Crystal record: LaRh2Si2N (I4/mmm)

The starting structure is a calculated one, made by putting other elements into a structure from the Materials Project or the Crystallography Open Database and relaxing it with the learned potential PET-OMat.

How was it computed?
Structure relaxed by r2SCAN in our DFT code. Also run on that structure: the hybrid HSE06 (our DFT code). Relaxed separately: PBEsol (our DFT code) and the machine-learned potential PET-OMat-S.

Computing times, on virtual CPUs of a shared AMD EPYC server
Method | k-points | One run
r2SCAN (our DFT code) | 10×10×10 | 47 s on 1 CPU
r2SCAN (VASP) | 10×10×10 | not given
PBEsol (our DFT code) | 10×10×10 | 33 s on 1 CPU
r2SCAN+SOC (our DFT code) | 10×10×10 | 4 min on 2 CPUs
HSE06 (our DFT code) | 10×10×10 | 97 s on 8 CPUs
HSE12s (our DFT code) | 10×10×10 | 52 s on 8 CPUs
PET-OMat-S | n/a | under 1 s on 1 CPU
One run is the wall time to compute the 6-atom cell from scratch, at fixed geometry with those k-points, plus any analysis of its bands, orbitals and charges, which differs between methods.

HSE06 tends to make a metal's bands too wide and its moments too large, so a GGA is often nearer to measurement. The density of states is a broadened average over interpolated bands, and can be 20% or more from the value at the Fermi level itself.

Where are the atoms?
The crystal is tetragonal (I4/mmm). Its primitive cell in extended XYZ format, in Å:
6
Lattice="-4.0291 0 0 0 4.0291 0 2.0146 -2.0146 -5.8597" pbc="T T T"
N -2.015 2.015 0
Si -2.015 2.015 -1.728
Si 0 0 -4.132
Rh -2.015 0 -2.93
Rh 0 2.015 -2.93
La 0 0 0

What does the calculation predict?
Property | Method and value
Formation energy (eV/atom) | r2SCAN gives −1.264, PBEsol gives −1.204, PET-OMat-S gives −1.177
Volume per atom (Å³) | r2SCAN gives 15.85, PBEsol gives 15.62, PET-OMat-S gives 16.10
Bulk modulus (GPa) | PBEsol gives 179, PET-OMat-S gives 158
Density of states at E_F (states/eV per atom) | r2SCAN gives 0.34, HSE06 gives 0.27, PBEsol gives 0.38
Shear modulus (GPa) | PBEsol gives 77, PET-OMat-S gives 71
Debye temperature from elasticity (K) | PBEsol gives 430, PET-OMat-S gives 417
Highest phonon at Γ (cm⁻¹) | PBEsol gives 981, PET-OMat-S gives 935

It has no band gap in r2SCAN. It has none in HSE06 or HSE12s either.

What is known of its stability?
At 0 K, PBEsol finds no imaginary vibration at the zone centre, though PET-OMat-S finds it unstable, with imaginary vibration in a supercell of 48 atoms (down to 287i cm⁻¹).